Relaxed structures: ScAlO3

The amount of Co in ScAlO3 was varied, by putting it in place of one Al atom in cells of 40 and 20 atoms. In each cell the atoms and the lattice relaxed.

Co substituting for Al in ScAlO3 (R3c), 12.5% Co, relaxed in PBE (VASP):
{"group": "R3", "cell": {"a": 10.225, "c": 13.321}, "sites": [["Al", "3a", 0, 0, 0.1481], ["Al", "9b", 0.0003, 0.4996, 0.6487], ["Al", "9b", 0.0015, 0.5018, 0.1488], ["Co", "3a", 0, 0, 0.6547], ["O", "9b", 0.0287, 0.8533, 0.5791], ["O", "9b", 0.0293, 0.1736, 0.078], ["O", "9b", 0.0316, 0.6747, 0.0788], ["O", "9b", 0.0318, 0.3572, 0.5778], ["O", "9b", 0.1425, 0.6733, 0.5782], ["O", "9b", 0.1427, 0.4698, 0.0782], ["O", "9b", 0.1596, 0.1359, 0.2451], ["O", "9b", 0.1601, 0.0227, 0.7467], ["Sc", "3a", 0, 0, 0.3649], ["Sc", "3a", 0, 0, 0.8655], ["Sc", "9b", 0.0007, 0.499, 0.8653], ["Sc", "9b", 0.002, 0.5026, 0.3642]]}

Co substituting for Al in ScAlO3 (R3c), 25% Co, relaxed in PBE (VASP):
20
Lattice="2.5564 -4.4279 0 2.5564 4.4279 0 0 2.9519 8.8799" pbc="T T T"
Al 2.556 -1.476 0.24
O 1.983 0.066 1.173
O 4.064 1.685 1.173
O 1.622 2.677 1.173
Sc 2.556 4.428 1.81
Al 2.556 1.476 2.431
O 3.585 0.196 3.377
O 0.934 1.225 3.377
O 3.15 3.007 3.377
Sc 2.556 -1.476 4.072
Co 2.556 4.428 4.605
O 1.636 -0.268 5.625
O 4.527 1.551 5.625
O 1.506 3.145 5.625
Sc 2.556 1.476 6.215
Al 2.556 -1.476 6.936
O 3.129 0.064 7.842
O 1.047 1.687 7.842
O 3.493 2.678 7.842
Sc 2.556 4.428 8.436
